Relaxed structures: W4MoN5

A uniaxial stress strained W4MoN5 along [0001]. Positive strain is tensile. The atoms and the rest of the lattice relaxed, so that the only stress is the imposed one.

W4MoN5 (P-6m2), -1% uniaxial strain along [0001], relaxed in r2SCAN (VASP):
{"group": "P-6m2", "cell": {"a": 2.867, "c": 14.322}, "sites": [["Mo", "1b", 0, 0, 0.5], ["N", "1e", "2/3", "1/3", 0], ["N", "2i", "2/3", "1/3", 0.2007], ["N", "2i", "2/3", "1/3", 0.3962], ["W", "2g", 0, 0, 0.1], ["W", "2g", 0, 0, 0.3007]]}

W4MoN5 (P-6m2), -1% uniaxial strain along [0001], relaxed in PBEsol (VASP):
{"group": "P-6m2", "cell": {"a": 2.855, "c": 14.219}, "sites": [["Mo", "1b", 0, 0, 0.5], ["N", "1e", "2/3", "1/3", 0], ["N", "2i", "2/3", "1/3", 0.2009], ["N", "2i", "2/3", "1/3", 0.3974], ["W", "2g", 0, 0, 0.1002], ["W", "2g", 0, 0, 0.301]]}

W4MoN5 (P-6m2), -0.5% uniaxial strain along [0001], relaxed in r2SCAN (VASP):
{"group": "P-6m2", "cell": {"a": 2.863, "c": 14.394}, "sites": [["Mo", "1b", 0, 0, 0.5], ["N", "1e", "2/3", "1/3", 0], ["N", "2i", "2/3", "1/3", 0.2007], ["N", "2i", "2/3", "1/3", 0.3961], ["W", "2g", 0, 0, 0.1], ["W", "2g", 0, 0, 0.3006]]}

W4MoN5 (P-6m2), -0.5% uniaxial strain along [0001], relaxed in PBEsol (VASP):
{"group": "P-6m2", "cell": {"a": 2.85, "c": 14.291}, "sites": [["Mo", "1b", 0, 0, 0.5], ["N", "1e", "2/3", "1/3", 0], ["N", "2i", "2/3", "1/3", 0.201], ["N", "2i", "2/3", "1/3", 0.3973], ["W", "2g", 0, 0, 0.1002], ["W", "2g", 0, 0, 0.301]]}

W4MoN5 (P-6m2), +0.5% uniaxial strain along [0001], relaxed in r2SCAN (VASP):
{"group": "P-6m2", "cell": {"a": 2.854, "c": 14.539}, "sites": [["Mo", "1b", 0, 0, 0.5], ["N", "1e", "2/3", "1/3", 0], ["N", "2i", "2/3", "1/3", 0.2009], ["N", "2i", "2/3", "1/3", 0.3957], ["W", "2g", 0, 0, 0.1], ["W", "2g", 0, 0, 0.3006]]}

W4MoN5 (P-6m2), +0.5% uniaxial strain along [0001], relaxed in PBEsol (VASP):
{"group": "P-6m2", "cell": {"a": 2.841, "c": 14.435}, "sites": [["Mo", "1b", 0, 0, 0.5], ["N", "1e", "2/3", "1/3", 0], ["N", "2i", "2/3", "1/3", 0.201], ["N", "2i", "2/3", "1/3", 0.397], ["W", "2g", 0, 0, 0.1001], ["W", "2g", 0, 0, 0.3009]]}

W4MoN5 (P-6m2), +1% uniaxial strain along [0001], relaxed in r2SCAN (VASP):
{"group": "P-6m2", "cell": {"a": 2.85, "c": 14.611}, "sites": [["Mo", "1b", 0, 0, 0.5], ["N", "1e", "2/3", "1/3", 0], ["N", "2i", "2/3", "1/3", 0.2009], ["N", "2i", "2/3", "1/3", 0.3954], ["W", "2g", 0, 0, 0.1], ["W", "2g", 0, 0, 0.3005]]}

W4MoN5 (P-6m2), +1% uniaxial strain along [0001], other dimensions held, relaxed in r2SCAN (VASP):
{"group": "P-6m2", "cell": {"a": 2.858, "c": 14.611}, "sites": [["Mo", "1b", 0, 0, 0.5], ["N", "1e", "2/3", "1/3", 0], ["N", "2i", "2/3", "1/3", 0.2009], ["N", "2i", "2/3", "1/3", 0.3953], ["W", "2g", 0, 0, 0.1], ["W", "2g", 0, 0, 0.3004]]}

W4MoN5 (P-6m2), +1% uniaxial strain along [0001], other dimensions held, relaxed in PBEsol (VASP):
{"group": "P-6m2", "cell": {"a": 2.845, "c": 14.507}, "sites": [["Mo", "1b", 0, 0, 0.5], ["N", "1e", "2/3", "1/3", 0], ["N", "2i", "2/3", "1/3", 0.201], ["N", "2i", "2/3", "1/3", 0.3968], ["W", "2g", 0, 0, 0.1001], ["W", "2g", 0, 0, 0.3009]]}
